Crystal record: MgGa2S3Se (P1)

This crystal was modelled from CdGa2S3Se (P1) by replacing Cd by Mg.

How was it computed?
r2SCAN: meta-GGA DFT, gave the structure
HSE06: hybrid DFT, relaxed for itself
PBEsol: plane-wave DFT, relaxed for itself

Computing times, on virtual CPUs of a shared Intel Xeon server
Method | k-points | One run
r2SCAN | 5×5×5 | 3.3 min on 2 CPUs
PBEsol | 5×5×5 | 2.1 min on 2 CPUs
r2SCAN+rVV10 | 5×5×5 | 2 min on 1 CPU
r2SCANh | 3×3×3 | 3.5 min on 1 CPU
HSE06 | 3×3×3 | 3.5 min on 1 CPU
One run is the wall time to compute the 7-atom cell from scratch, at fixed geometry with those k-points, plus any analysis of its bands, orbitals and charges, which differs between methods. Semilocal runs correct the energies, forces and stresses of r2SCANh and HSE06 for a coarse k-mesh, and a single run's time leaves them out.

The formation energy's elemental references include the S8 molecule. The HSE06 k-mesh is coarse, which can put its gap about 0.05 eV off.

Where are the atoms?
data_MgGa2S3Se
_symmetry_space_group_name_H-M 'P1'
_symmetry_Int_Tables_number 1
_cell_length_a 5.548
_cell_length_b 5.622
_cell_length_c 6.457
_cell_angle_alpha 114.82
_cell_angle_beta 114.86
_cell_angle_gamma 90.64
loop_
_atom_site_label
_atom_site_fract_x
_atom_site_fract_y
_atom_site_fract_z
S1 0.1278 0.6136 0.7384
S2 0.3811 0.4016 0.2588
S3 0.8633 0.8611 0.2586
Ga1 0.2371 0.7446 0.4925
Ga2 0.4902 0.5059 0.9976
Se1 0.6026 0.1346 0.7202
Mg1 0.0038 0.0004 0.0051

What is known of its stability?
At 0 K, r2SCAN finds no imaginary vibration at the zone centre.

What does the calculation predict?
Property | r2SCAN | HSE06 | PBEsol
Band gap (eV) | 3.07 | 3.54 | 2.44
Formation energy (eV/atom) | −1.056 | −1.010 | −0.883
Volume per atom (Å³) | 23.07 | 23.27 | 22.57
Mean static permittivity | 8.0 | n/a | 8.8
Bulk modulus (GPa) | n/a | 40 | n/a
Harmonic-mean electron mass (m_e) | 0.271 | 0.255 | n/a

In r2SCAN the gap is direct; the valence edge is mainly S p and Se p.